Relaxed structures: InGa3N3Sb

A uniaxial stress strained InGa3N3Sb along [100]. Positive strain is tensile. Indices refer to the conventional cell of the ordered crystal (Pmm2). The atoms and the rest of the lattice relaxed, so that the only stress is the imposed one.

InGa3N3Sb (Pmm2), relaxed in PBE (VASP):
{"group": "Pmm2", "cell": {"a": 3.263, "b": 7.883, "c": 5.004}, "sites": [["Ga", "1a", 0, 0, 0.9814], ["Ga", "2h", 0.5, 0.1813, 0.4645], ["In", "1b", 0, 0.5, 0.1677], ["N", "1c", 0.5, 0, 0.7455], ["N", "2g", 0, 0.191, 0.2462], ["Sb", "1d", 0.5, 0.5, 0.6839]]}

InGa3N3Sb (Pmm2), -0.8% uniaxial strain along [100], relaxed in PBE (VASP):
{"group": "Pmm2", "cell": {"a": 3.236, "b": 7.887, "c": 5.031}, "sites": [["Ga", "1a", 0, 0, 0.982], ["Ga", "2h", 0.5, 0.1809, 0.4649], ["In", "1b", 0, 0.5, 0.1678], ["N", "1c", 0.5, 0, 0.7453], ["N", "2g", 0, 0.1906, 0.246], ["Sb", "1d", 0.5, 0.5, 0.6832]]}

InGa3N3Sb (Pmm2), +0.8% uniaxial strain along [100], relaxed in PBE (VASP):
{"group": "Pmm2", "cell": {"a": 3.289, "b": 7.878, "c": 4.976}, "sites": [["Ga", "1a", 0, 0, 0.9808], ["Ga", "2h", 0.5, 0.1818, 0.4641], ["In", "1b", 0, 0.5, 0.1679], ["N", "1c", 0.5, 0, 0.7456], ["N", "2g", 0, 0.1915, 0.2463], ["Sb", "1d", 0.5, 0.5, 0.6851]]}

InGa3N3Sb (Pmm2), +1.6% uniaxial strain along [100], relaxed in PBE (VASP):
{"group": "Pmm2", "cell": {"a": 3.315, "b": 7.877, "c": 4.951}, "sites": [["Ga", "1a", 0, 0, 0.9806], ["Ga", "2h", 0.5, 0.1821, 0.4639], ["In", "1b", 0, 0.5, 0.1668], ["N", "1c", 0.5, 0, 0.7461], ["N", "2g", 0, 0.1917, 0.247], ["Sb", "1d", 0.5, 0.5, 0.6846]]}

InGa3N3Sb (Pmm2), +1.6% uniaxial strain along [100], other dimensions held, relaxed in PBE (VASP):
{"group": "Pmm2", "cell": {"a": 3.315, "b": 7.883, "c": 5.005}, "sites": [["Ga", "1a", 0, 0, 0.9807], ["Ga", "2h", 0.5, 0.1816, 0.4636], ["In", "1b", 0, 0.5, 0.1669], ["N", "1c", 0.5, 0, 0.7458], ["N", "2g", 0, 0.191, 0.2474], ["Sb", "1d", 0.5, 0.5, 0.6847]]}
